Relaxed structures: In3Ga3Se2Te4

In In3Ga3Se2Te4, one Te atom in 12 (site 2 of 4) was replaced by As, Br or Sb. All runs used one cell of 36 atoms, in which the atoms and the lattice relaxed.

In3Ga3Se2Te4 (Cm), relaxed in r2SCAN+D3(BJ):
{"group": "Cm", "cell": {"a": 18.298, "b": 4.085, "c": 10.644, "beta": 103.93}, "sites": [["Ga", "2a", 0.2474, 0, 0.2999], ["Ga", "2a", 0.2564, 0.5, 0.7001], ["Ga", "2a", 0.3552, 0.5, 0.5807], ["In", "2a", 0.0686, 0.5, 0.0855], ["In", "2a", 0.1444, 0, 0.4293], ["In", "2a", 0.4325, 0, 0.902], ["Se", "2a", 0.173, 0, 0.6838], ["Se", "2a", 0.4366, 0, 0.6533], ["Te", "2a", 0.0387, 0.5, 0.3375], ["Te", "2a", 0.17, 0, 0.0556], ["Te", "2a", 0.3339, 0.5, 0.9445], ["Te", "2a", 0.3433, 0.5, 0.3278]]}

In3Ga3Se2Te4 (Cm), relaxed in PBE+D3(BJ):
{"group": "Cm", "cell": {"a": 17.879, "b": 4.097, "c": 10.495, "beta": 101.93}, "sites": [["Ga", "2a", 0.2497, 0, 0.2974], ["Ga", "2a", 0.2538, 0.5, 0.7023], ["Ga", "2a", 0.3566, 0.5, 0.5774], ["In", "2a", 0.0688, 0.5, 0.0868], ["In", "2a", 0.1431, 0, 0.4328], ["In", "2a", 0.4328, 0, 0.901], ["Se", "2a", 0.1677, 0, 0.6902], ["Se", "2a", 0.4403, 0, 0.6485], ["Te", "2a", 0.0353, 0.5, 0.3428], ["Te", "2a", 0.1729, 0, 0.0519], ["Te", "2a", 0.3312, 0.5, 0.9482], ["Te", "2a", 0.3479, 0.5, 0.3206]]}

As substituting for Te (site 2 of 4) in In3Ga3Se2Te4 (Cm), 1 in 12, relaxed in r2SCAN+D3(BJ):
36
Lattice="2.7174 0 -10.2433 -8.8879 6.1442 -0.285 8.8879 6.1442 0.285" pbc="T T T"
Te -3.272 6.132 -9.876
As 5.659 4.096 -9.607
Te 5.616 8.205 -9.591
In 3.866 2.214 -9.357
In 3.866 5.978 -9.357
In 3.687 10.24 -9.314
Ga 6.256 4.096 -7.277
Ga -2.578 6.128 -7.339
Ga 6.31 8.208 -7.054
Te -0.914 4.096 -6.954
Te -0.99 8.211 -6.946
Te 2.444 2.046 -6.812
Te 2.444 6.146 -6.812
Te 2.398 10.24 -6.753
Te 7.898 6.125 -6.661
In -4.833 6.146 -6.049
In 4.079 4.096 -5.78
In 4.055 8.19 -5.764
Ga -1.389 4.096 -4.346
Ga -1.412 8.19 -4.338
Ga 7.475 6.147 -4.053
Se -0.121 2.041 -3.582
Se -0.121 6.151 -3.582
Se -0.139 10.24 -3.564
Se -5.02 6.139 -3.425
Ga -3.539 4.096 -3.187
Ga -3.555 8.181 -3.168
Se 3.888 4.096 -3.146
Se 3.868 8.198 -3.14
Ga 5.333 6.155 -2.883
In -0.882 2.04 -1.01
In -0.882 6.152 -1.01
In -0.966 10.24 -1.034
Te -2.807 4.096 -0.649
Te -2.848 8.178 -0.622
Te 6.04 6.159 -0.337

As substituting for Te (site 2 of 4) in In3Ga3Se2Te4 (Cm), 1 in 12, relaxed in PBE+D3(BJ):
36
Lattice="2.5267 0 -10.1579 -8.6942 6.1655 -0.3967 8.6942 6.1655 0.3967" pbc="T T T"
Te -3.275 6.147 -9.906
As 5.501 4.11 -9.556
Te 5.419 8.239 -9.51
In 3.682 2.231 -9.255
In 3.682 5.99 -9.255
In 3.477 10.276 -9.202
Ga -2.57 6.154 -7.358
Ga 6.072 4.11 -7.195
Te -0.896 4.11 -6.988
Te -0.957 8.24 -6.984
Ga 6.124 8.232 -6.961
Te 2.248 2.06 -6.72
Te 2.248 6.161 -6.72
Te 7.737 6.147 -6.587
Te 2.199 10.276 -6.634
In -4.827 6.175 -6.046
In 3.908 4.11 -5.665
In 3.867 8.211 -5.649
Ga -1.392 4.11 -4.366
Ga -1.42 8.218 -4.365
Ga 7.274 6.168 -3.968
Se -0.098 2.046 -3.607
Se -0.098 6.174 -3.607
Se -0.119 10.276 -3.587
Se -5.064 6.161 -3.412
Ga -3.558 4.11 -3.188
Ga -3.577 8.214 -3.174
Se 3.641 4.11 -3.021
Se 3.63 8.226 -3.016
Ga 5.118 6.172 -2.778
In -0.866 2.042 -1.024
In -0.866 6.178 -1.024
In -0.96 10.276 -1.049
Te -2.797 4.11 -0.638
Te -2.849 8.207 -0.613
Te 5.845 6.179 -0.217

Br substituting for Te (site 2 of 4) in In3Ga3Se2Te4 (Cm), 1 in 12, relaxed in r2SCAN+D3(BJ):
36
Lattice="2.673 0 -10.2237 -9.0318 6.1399 -0.3555 9.0318 6.1399 0.3555" pbc="T T T"
Te -3.39 6.208 -9.902
Te 5.642 8.118 -9.547
In 3.567 1.957 -9.31
Br 5.479 4.093 -9.322
In 3.567 6.23 -9.31
In 3.734 10.233 -9.339
Ga -2.668 6.163 -7.343
Te -1.017 4.093 -7.04
Te -0.964 8.185 -7.024
Ga 6.364 8.163 -6.987
Ga 6.389 4.093 -6.817
Te 2.479 10.233 -6.76
Te 2.424 2.041 -6.714
Te 2.424 6.146 -6.714
Te 8.068 6.141 -6.669
In -4.917 6.142 -6.064
In 4.053 4.093 -5.661
In 4.115 8.184 -5.709
Ga -1.456 4.093 -4.41
Ga -1.434 8.193 -4.383
Ga 7.597 6.134 -4.028
Se -0.155 2.056 -3.632
Se -0.155 6.131 -3.632
Se -0.134 10.233 -3.631
Se -5.1 6.147 -3.446
Ga -3.638 4.093 -3.281
Ga -3.618 8.191 -3.251
Se 3.932 8.179 -3.09
Se 3.928 4.093 -3.026
Ga 5.414 6.135 -2.896
In -0.982 2.073 -1.122
In -0.982 6.113 -1.122
In -0.896 10.233 -1.084
Te -2.899 4.093 -0.714
Te -2.843 8.208 -0.701
Te 6.188 6.119 -0.346

Br substituting for Te (site 2 of 4) in In3Ga3Se2Te4 (Cm), 1 in 12, relaxed in PBE+D3(BJ):
36
Lattice="2.4578 0 -10.149 -8.824 6.1613 -0.4886 8.824 6.1613 0.4886" pbc="T T T"
Te -3.389 6.233 -9.948
Te 5.435 8.143 -9.46
In 3.33 1.953 -9.208
Br 5.241 4.108 -9.224
In 3.33 6.262 -9.208
In 3.523 10.269 -9.245
Ga -2.665 6.187 -7.378
Te -1 4.108 -7.096
Te -0.938 8.21 -7.092
Ga 6.159 8.189 -6.889
Ga 6.178 4.108 -6.713
Te 2.259 10.269 -6.663
Te 2.188 2.048 -6.594
Te 2.188 6.167 -6.593
Te 7.886 6.166 -6.603
In -4.923 6.166 -6.086
In 3.901 8.21 -5.597
In 3.833 4.108 -5.53
Ga -1.454 4.108 -4.448
Ga -1.426 8.222 -4.43
Ga 7.398 6.154 -3.942
Se -0.13 2.064 -3.66
Se -0.13 6.152 -3.66
Se -0.095 10.269 -3.675
Se -5.141 6.171 -3.456
Ga -3.658 4.108 -3.311
Ga -3.627 8.222 -3.278
Se 3.683 8.205 -2.968
Se 3.685 4.108 -2.882
Ga 5.197 6.155 -2.789
In -0.983 2.083 -1.139
In -0.983 6.132 -1.139
In -0.86 10.269 -1.115
Te -2.919 4.108 -0.725
Te -2.836 8.251 -0.714
Te 5.988 6.126 -0.226

Sb substituting for Te (site 2 of 4) in In3Ga3Se2Te4 (Cm), 1 in 12, relaxed in r2SCAN+D3(BJ):
36
Lattice="2.7115 0 -10.2352 -8.974 6.1647 -0.3098 8.974 6.1647 0.3098" pbc="T T T"
Te -3.352 6.118 -9.865
Sb 5.719 4.11 -9.757
Te 5.622 8.266 -9.555
In 3.802 2.117 -9.355
In 3.802 6.103 -9.355
In 3.663 10.275 -9.284
Ga 6.393 4.11 -7.255
Ga -2.628 6.144 -7.335
Te -0.957 4.11 -6.959
Ga 6.346 8.241 -7.025
Te -1.004 8.217 -6.938
Te 2.469 2.046 -6.776
Te 2.469 6.174 -6.776
Te 2.418 10.275 -6.701
Te 7.97 6.168 -6.628
In -4.882 6.162 -6.045
In 4.141 4.11 -5.84
In 4.092 8.222 -5.735
Ga -1.426 4.11 -4.35
Ga -1.43 8.208 -4.331
Ga 7.544 6.176 -4.021
Se -0.149 2.058 -3.579
Se -0.149 6.161 -3.579
Se -0.179 10.275 -3.548
Se -5.057 6.16 -3.421
Ga -3.576 4.11 -3.188
Se 3.97 4.11 -3.188
Ga -3.586 8.202 -3.19
Se 3.917 8.224 -3.111
Ga 5.388 6.182 -2.881
In -0.931 2.031 -1.014
In -0.931 6.189 -1.014
In -1.005 10.275 -1.007
Te -2.834 4.11 -0.654
Te -2.909 8.209 -0.642
Te 6.065 6.175 -0.332

Sb substituting for Te (site 2 of 4) in In3Ga3Se2Te4 (Cm), 1 in 12, relaxed in PBE+D3(BJ):
36
Lattice="2.5109 0 -10.1582 -8.7579 6.1873 -0.426 8.7579 6.1873 0.426" pbc="T T T"
Te -3.341 6.139 -9.901
Sb 5.538 4.125 -9.696
Te 5.417 8.298 -9.475
In 3.601 2.128 -9.25
In 3.601 6.122 -9.25
In 3.444 10.312 -9.184
Ga -2.612 6.171 -7.356
Ga 6.191 4.125 -7.167
Te -0.93 4.125 -7.001
Te -0.963 8.246 -6.984
Ga 6.146 8.266 -6.93
Te 2.255 2.059 -6.681
Te 2.255 6.19 -6.681
Te 7.794 6.191 -6.558
Te 2.205 10.312 -6.597
In -4.872 6.191 -6.049
In 3.955 4.125 -5.721
In 3.886 8.246 -5.623
Ga -1.423 4.125 -4.377
Ga -1.429 8.238 -4.364
Ga 7.328 6.199 -3.938
Se -0.118 2.066 -3.612
Se -0.118 6.183 -3.612
Se -0.153 10.312 -3.574
Se -5.098 6.182 -3.416
Ga -3.592 4.125 -3.203
Ga -3.602 8.235 -3.208
Se 3.703 4.125 -3.056
Se 3.66 8.255 -2.99
Ga 5.156 6.202 -2.782
In -0.907 2.042 -1.037
In -0.907 6.208 -1.037
In -0.997 10.312 -1.026
Te -2.822 4.125 -0.656
Te -2.906 8.235 -0.641
Te 5.852 6.202 -0.215
